Relaxed structures: In5Al2P4Sb3

One point defect at a time was put into In5Al2P4Sb3: In-on-Al antisite (next to 4 P); Sb vacancy (next to 4 In). The perfect cell has 42 atoms. Its lattice was held, and the atoms relaxed.

In5Al2P4Sb3 (Cm), relaxed in r2SCAN+SOC:
{"group": "Cm", "cell": {"a": 7.421, "b": 4.285, "c": 24.752, "beta": 95.74}, "sites": [["Al", "2a", 0.0709, 0.5, 0.7129], ["Al", "2a", 0.4993, 0.5, 0.9977], ["In", "2a", 0.1409, 0, 0.4227], ["In", "2a", 0.2168, 0.5, 0.1503], ["In", "2a", 0.2806, 0, 0.8421], ["In", "2a", 0.3615, 0.5, 0.5845], ["In", "2a", 0.429, 0, 0.287], ["P", "2a", 0.039, 0.5, 0.617], ["P", "2a", 0.1065, 0, 0.3194], ["P", "2a", 0.2461, 0, 0.7383], ["P", "2a", 0.3943, 0, 0.1829], ["Sb", "2a", 0.1784, 0.5, 0.0351], ["Sb", "2a", 0.3234, 0.5, 0.4701], ["Sb", "2a", 0.4632, 0.5, 0.89]]}

A neutral In-on-Al antisite (next to 4 P) in In5Al2P4Sb3 (Cm), 42-atom cell, relaxed in r2SCAN:
42
Lattice="6.4285 -3.7115 0 6.4285 3.7115 0 -2.1428 1.2372 24.6257" pbc="T T T"
Sb 4.286 -2.475 0.89
Sb 2.143 1.237 0.868
Sb 6.429 1.237 0.868
In 4.286 -2.475 3.715
In 2.143 1.238 3.701
In 6.428 1.236 3.701
P 2.141 -1.236 4.496
P 6.43 -1.236 4.502
P 4.286 2.472 4.502
In 2.141 -1.236 7.053
In 6.43 -1.237 7.06
In 4.287 2.473 7.06
P 0.002 -0.001 7.849
P 4.284 -0.003 7.845
P 8.573 0.003 7.845
In 0.005 -0.003 10.388
In 4.28 -0.003 10.383
In 8.571 0.007 10.383
Sb 4.292 -2.478 11.546
Sb 2.144 1.248 11.546
Sb 6.42 1.231 11.546
In 4.305 -2.485 14.358
In 6.41 1.226 14.358
In 2.143 1.258 14.358
P 2.143 -1.237 15.051
P 6.429 -1.238 15.195
P 4.286 2.474 15.195
In 2.142 -1.237 17.587
Al 6.428 -1.237 17.565
Al 4.285 2.475 17.565
P 8.571 -0.139 18.231
P -0.121 0.07 18.231
P 4.406 0.07 18.231
In -0.029 0.017 20.778
In 4.313 0.017 20.778
In 8.571 -0.032 20.778
Sb 4.263 -2.461 21.944
Sb 2.142 1.212 21.944
Sb 6.45 1.25 21.944
Al 4.28 -2.471 24.59
Al 2.143 1.229 24.59
Al 6.435 1.241 24.59

A neutral In-on-Al antisite (next to 4 P) in In5Al2P4Sb3 (Cm), 42-atom cell, relaxed in PBEsol:
42
Lattice="6.3987 -3.6943 0 6.3986 3.6942 -0.0001 -2.1331 1.2313 24.5136" pbc="T T T"
Sb 4.267 -2.463 0.896
Sb 2.134 1.231 0.873
Sb 6.399 1.231 0.873
In 4.267 -2.463 3.706
In 2.133 1.232 3.69
In 6.398 1.231 3.69
P 2.131 -1.23 4.478
P 6.401 -1.23 4.484
P 4.266 2.461 4.484
In 2.131 -1.231 7.024
In 6.401 -1.231 7.032
In 4.267 2.461 7.032
P 0.002 -0.001 7.812
P 4.264 -0.003 7.809
P 8.533 0.003 7.809
In 0.006 -0.003 10.338
In 4.26 -0.003 10.334
In 8.532 0.007 10.335
Sb 4.273 -2.467 11.497
Sb 2.134 1.242 11.497
Sb 6.39 1.226 11.497
In 4.285 -2.475 14.294
In 6.379 1.22 14.295
In 2.133 1.253 14.295
P 2.133 -1.232 14.977
P 6.399 -1.232 15.121
P 4.266 2.463 15.121
In 2.132 -1.231 17.505
Al 6.398 -1.232 17.489
Al 4.265 2.463 17.489
P 8.531 -0.131 18.139
P -0.114 0.066 18.139
P 4.378 0.066 18.139
In -0.031 0.017 20.674
In 4.294 0.017 20.674
In 8.53 -0.033 20.674
Sb 4.241 -2.449 21.84
Sb 2.131 1.205 21.84
Sb 6.421 1.246 21.84
Al 4.26 -2.46 24.478
Al 2.133 1.223 24.478
Al 6.406 1.235 24.478

A neutral Sb vacancy (next to 4 In) in In5Al2P4Sb3 (Cm), 42-atom cell, relaxed in r2SCAN:
41
Lattice="6.4285 -3.7115 0 6.4285 3.7115 0 -2.1428 1.2372 24.6257" pbc="T T T"
Sb 4.28 -2.465 0.897
Sb 2.132 1.238 0.897
Sb 6.416 1.245 0.911
In 4.208 -2.414 3.771
In 2.054 1.277 3.771
In 6.342 1.289 3.799
P 6.354 -1.186 4.608
P 4.17 2.543 4.581
P 8.492 2.517 4.608
In 6.335 -1.119 7.214
In 8.425 2.501 7.215
In 4.085 2.593 7.176
P 4.156 0.104 7.916
P 6.276 3.776 7.916
P 8.384 0.11 8.233
In 4.506 0.554 10.445
In 6.061 3.248 10.444
In 8.046 0.305 11.019
Sb 4.24 -2.211 11.475
Sb 1.894 1.147 11.474
In 6.723 1.065 14.02
In 4.467 -2.551 14.273
In 2.298 1.115 14.273
P 4.512 2.342 14.96
P 6.606 -1.337 15.103
P 8.744 2.367 15.102
Al 4.455 2.374 17.358
Al 6.564 -1.295 17.45
Al 8.687 2.382 17.45
P 4.409 -0.072 18.095
P 8.716 -0.086 18.087
P 6.551 3.637 18.095
In 8.659 -0.052 20.651
In 4.359 -0.03 20.659
In 6.49 3.661 20.659
Sb 4.352 -2.507 21.893
Sb 2.203 1.193 21.893
Sb 6.507 1.19 21.895
Al 2.14 1.242 24.577
Al 6.424 1.24 24.586
Al 10.709 1.237 24.577

A neutral Sb vacancy (next to 4 In) in In5Al2P4Sb3 (Cm), 42-atom cell, relaxed in PBEsol:
41
Lattice="6.3987 -3.6943 0 6.3986 3.6942 -0.0001 -2.1331 1.2313 24.5136" pbc="T T T"
Sb 4.257 -2.452 0.909
Sb 2.119 1.233 0.909
Sb 6.384 1.24 0.926
In 4.184 -2.401 3.771
In 2.039 1.272 3.771
In 6.306 1.285 3.802
P 6.319 -1.18 4.605
P 4.144 2.533 4.578
P 8.448 2.506 4.604
In 6.303 -1.11 7.202
In 8.379 2.485 7.202
In 4.058 2.583 7.166
P 4.131 0.102 7.894
P 6.243 3.761 7.894
P 8.341 0.11 8.23
In 4.497 0.56 10.412
In 6.031 3.214 10.411
In 7.979 0.321 10.997
Sb 4.219 -2.193 11.41
Sb 1.876 1.139 11.41
In 6.696 1.059 13.917
In 4.453 -2.541 14.195
In 2.293 1.107 14.195
P 4.503 2.325 14.862
P 6.582 -1.327 15.012
P 8.705 2.351 15.012
Al 4.439 2.362 17.261
Al 6.539 -1.289 17.36
Al 8.651 2.369 17.359
P 0.126 -0.074 17.992
P 4.392 -0.074 17.992
P 8.685 -0.089 17.983
In 8.627 -0.056 20.536
In 4.343 -0.029 20.544
In 6.462 3.641 20.544
Sb 4.338 -2.495 21.788
Sb 2.196 1.184 21.788
Sb 6.485 1.181 21.789
Al 2.128 1.238 24.468
Al 6.391 1.236 24.475
Al 10.656 1.232 24.468

A neutral Sb vacancy (next to 4 In) in In5Al2P4Sb3 (Cm), 42-atom cell, relaxed in r2SCAN+SOC:
41
Lattice="6.4272 -3.7107 0 6.4272 3.7107 0 -2.1424 1.2369 24.6278" pbc="T T T"
Sb 4.279 -2.465 0.896
Sb 2.131 1.238 0.896
Sb 6.415 1.244 0.91
In 4.209 -2.416 3.769
In 2.055 1.274 3.769
In 6.342 1.286 3.796
P 6.354 -1.189 4.606
P 4.171 2.54 4.58
P 8.492 2.514 4.606
In 6.336 -1.123 7.212
In 8.426 2.497 7.212
In 4.087 2.589 7.174
P 4.158 0.1 7.917
P 6.278 3.771 7.916
P 8.386 0.107 8.228
In 4.507 0.547 10.445
In 6.065 3.246 10.444
In 8.04 0.307 11.012
Sb 4.238 -2.218 11.477
Sb 1.898 1.15 11.477
In 6.717 1.069 14.026
In 4.463 -2.548 14.277
In 2.295 1.119 14.277
P 4.508 2.344 14.965
P 6.602 -1.334 15.105
P 8.74 2.37 15.104
Al 4.451 2.377 17.365
Al 6.561 -1.292 17.454
Al 8.683 2.384 17.454
P 4.407 -0.069 18.099
P 8.712 -0.083 18.091
P 6.548 3.638 18.099
In 4.356 -0.028 20.664
In 8.655 -0.05 20.657
In 6.487 3.663 20.664
Sb 4.351 -2.505 21.894
Sb 2.202 1.195 21.894
Sb 6.504 1.192 21.897
Al 2.14 1.241 24.577
Al 6.422 1.24 24.586
Al 10.707 1.237 24.577
